SrCO3 (Ama2)

The starting structure is a calculated one from the Open Quantum Materials Database.

HSE06: hybrid DFT (VASP), gave the structure
r2SCAN: meta-GGA DFT (VASP), relaxed for itself
SevenNet-l3i5: machine-learned potential, relaxed for itself

Computing times, on virtual CPUs of a shared Intel Xeon server
Method | k-points | One run
HSE06 (VASP) | 2×4×4 | 4.4 min on 8 CPUs
r2SCAN (VASP) | 3×7×7 | 2.6 min on 1 CPU
mBJ (VASP) | 3×7×7 | 4.5 min on 1 CPU
DD-r2SCANH (VASP) | 2×4×4 | 5.4 min on 6 CPUs
HSE06+BSE (VASP) | 3×6×6 | 9.8 min on 16 CPUs
SevenNet-l3i5 | n/a | under 1 s on 1 CPU
One run is the wall time to compute the 10-atom cell from scratch, at fixed geometry with those k-points, plus any analysis of its bands, orbitals and charges, which differs between methods. One run of DD-r2SCANH (VASP) leaves out the run for its permittivity. Semilocal runs correct the energies, forces and stresses of HSE06 (VASP) for a coarse k-mesh, and a single run's time leaves them out. The time of a method with +BSE in its name includes its semilocal bands and screening, but not the run whose gap it borrows.

The formation energy's elemental references include diamond-cubic C. The HSE06 k-mesh is coarse, which can put its gap about 0.05 eV off.

Property | Method and value
Band gap (eV) | HSE06 gives 6.31, r2SCAN gives 5.23
Formation energy (eV/atom) | HSE06 gives −2.334, r2SCAN gives −2.415, SevenNet-l3i5 gives −2.256
Volume per atom (Å³) | HSE06 gives 14.45, r2SCAN gives 14.07, SevenNet-l3i5 gives 14.90
Bulk modulus (GPa) | SevenNet-l3i5 gives 45

In HSE06 the gap is indirect; the valence edge is mainly O p; the conduction edge is mainly O s and Sr s. The hybrid DD-r2SCANH in the program VASP disagrees on the band gap, giving 8.50 eV. Local-orbital LDA in the program SIESTA disagrees on the volume per atom, giving 12.89 Å³. TASK in the program GPAW has no result, as it didn't converge within the allowed steps. Excitons were added by the Bethe-Salpeter equation (HSE06+BSE, in VASP), on PBEsol bands moved rigidly to the gap of HSE06. In tests, such excitons' binding energies lay up to 35% above those of published calculations. The ions are held still. In a polar crystal their screening weakens the real binding, at times severalfold if it is well under 1 eV. The equation's k-mesh and limited bands can put its refractive index 5% off, or 10% near the absorption edge. HSE06's gap is often 1 to 3 eV too narrow in a wide-gap crystal, and about 1 eV in a thin film, which puts the excitons too low by as much, and an index up to 15% too high. In HSE06+BSE, the lowest direct exciton's binding energy is 2.85 eV, the lowest bright exciton's energy is 5.34 eV and the mean refractive index at 589 nm is 1.71. The binding energy counts from the smallest direct gap, and that exciton is dark or weak.

A sample of this composition has been made, with a cell that fits Pnma (Biedermann et al., 2017).

At 0 K, PBEsol in the program VASP finds it unstable, with imaginary vibration at the zone centre (down to 53i cm⁻¹).

{"space_group": "Ama2 (No. 40)", "abc_angstrom": [8.9, 6.841, 4.748], "angles": [90, 90, 90], "sites": [["C", "4b", 0.25, 0.1448, 0.4122], ["O", "4b", 0.25, 0.109, 0.1472], ["O", "8c", 0.1231, 0.1647, 0.5398], ["Sr", "4a", 0, 0, 0.9703]]}